Tetragonal Cs2InBr4Cl from first principles

Cs2InBr4Cl was modelled from Cs2InCl5 (I4mm) by replacing 80% of the Cl by Br in an ordered pattern.

r2SCAN: meta-GGA DFT (VASP), gave the structure
HSE06: hybrid DFT (VASP), relaxed for itself
PBEsol: plane-wave DFT (VASP), relaxed for itself
PET-OMat-S+D3(BJ): machine-learned potential, relaxed for itself

Computing times, on virtual CPUs of a shared Intel Xeon server
Method | k-points | One run
r2SCAN (VASP) | 5×5×5 | 4.7 min on 1 CPU
PBEsol (VASP) | 5×5×5 | 2.3 min on 1 CPU
TPSS (VASP) | 5×5×5 | 9.9 min on 1 CPU
HSE06 (VASP) | 2×2×2 | 6.1 min on 1 CPU
PBE0 (VASP) | 2×2×2 | 2.7 min on 6 CPUs
PET-OMat-S+D3(BJ) | n/a | under 1 s on 1 CPU
One run is the wall time to compute the 8-atom cell from scratch, at fixed geometry with those k-points, plus any analysis of its bands, orbitals and charges, which differs between methods. Semilocal runs correct the energies, forces and stresses of HSE06 (VASP) and PBE0 (VASP) for a coarse k-mesh, and a single run's time leaves them out.

The formation energy's elemental references include the Br2 molecule. The HSE06 k-mesh is coarse, which can put its gap about 0.1 eV off.

data_Cs2InBr4Cl
_symmetry_space_group_name_H-M 'I4mm'
_symmetry_Int_Tables_number 107
_cell_length_a 7.969
_cell_length_b 7.969
_cell_length_c 10.256
_cell_angle_alpha 90
_cell_angle_beta 90
_cell_angle_gamma 90
loop_
_atom_site_label
_atom_site_fract_x
_atom_site_fract_y
_atom_site_fract_z
Cl1 0 0 0.0256
Br1 0.2697 0.2697 0.2406
In1 0 0 0.7914
Cs1 0 0.5 0.4966

In has 4 Br at 2.65 and 1 Cl at 2.40 Å.

At 0 K, PBEsol finds a vibration that is very soft or unstable.

Band gap (eV): r2SCAN gives 3.09, HSE06 gives 3.93, PBEsol gives 2.56
Formation energy (eV/atom): r2SCAN gives −1.729, HSE06 gives −1.584, PBEsol gives −1.527, PET-OMat-S+D3(BJ) gives −1.679
Volume per atom (Å³): r2SCAN gives 40.70, HSE06 gives 42.40, PBEsol gives 38.97, PET-OMat-S+D3(BJ) gives 40.05
Bulk modulus (GPa): r2SCAN gives 10
Harmonic-mean electron mass (m_e): r2SCAN gives 0.569, PBEsol gives 0.496
Long-wavelength refractive index: PBEsol gives 1.73

In r2SCAN the gap is direct; the valence edge is mainly Br p; the conduction edge is mainly In s and Br p.